Relaxed structures: SnPtSe4

Biaxial strain was applied to SnPtSe4 in the (100) plane. Positive strain is tensile. Indices refer to the conventional cell of the ordered crystal (C2/m). On the hexagonal axes of the simpler crystal in which Sn and Pt aren't told apart, (100) is of the type {0001}. The atoms and the rest of the lattice relaxed, so that the only stress is the imposed one.

SnPtSe4 (C2/m), -2.4% biaxial strain in the (100) plane, relaxed in PBE+D3(BJ):
{"group": "C2/m", "cell": {"a": 13.073, "b": 3.719, "c": 6.42, "beta": 118.54}, "sites": [["Pt", "2d", 0, 0.5, 0.5], ["Se", "4i", 0.1247, 0, 0.4742], ["Se", "4i", 0.1325, 0.5, 0.9416], ["Sn", "2a", 0, 0, 0]]}

SnPtSe4 (C2/m), -1.2% biaxial strain in the (100) plane, relaxed in PBE+D3(BJ):
{"group": "C2/m", "cell": {"a": 12.912, "b": 3.765, "c": 6.499, "beta": 119.46}, "sites": [["Pt", "2d", 0, 0.5, 0.5], ["Se", "4i", 0.1257, 0, 0.4762], ["Se", "4i", 0.1333, 0.5, 0.9422], ["Sn", "2a", 0, 0, 0]]}

SnPtSe4 (C2/m), +1.2% biaxial strain in the (100) plane, relaxed in PBE+D3(BJ):
{"group": "C2/m", "cell": {"a": 12.579, "b": 3.856, "c": 6.657, "beta": 121.68}, "sites": [["Pt", "2d", 0, 0.5, 0.5], ["Se", "4i", 0.1288, 0, 0.4817], ["Se", "4i", 0.1355, 0.5, 0.9449], ["Sn", "2a", 0, 0, 0]]}

SnPtSe4 (C2/m), +2.4% biaxial strain in the (100) plane, relaxed in PBE+D3(BJ):
{"group": "C2/m", "cell": {"a": 12.422, "b": 3.902, "c": 6.736, "beta": 122.69}, "sites": [["Pt", "2d", 0, 0.5, 0.5], ["Se", "4i", 0.1304, 0, 0.484], ["Se", "4i", 0.1365, 0.5, 0.9455], ["Sn", "2a", 0, 0, 0]]}

SnPtSe4 (C2/m), +2.4% biaxial strain in the (100) plane, other dimensions held, relaxed in PBE+D3(BJ):
{"group": "C2/m", "cell": {"a": 12.822, "b": 3.902, "c": 6.736, "beta": 121.17}, "sites": [["Pt", "2d", 0, 0.5, 0.5], ["Se", "4i", 0.1242, 0, 0.4776], ["Se", "4i", 0.1318, 0.5, 0.9393], ["Sn", "2a", 0, 0, 0]]}
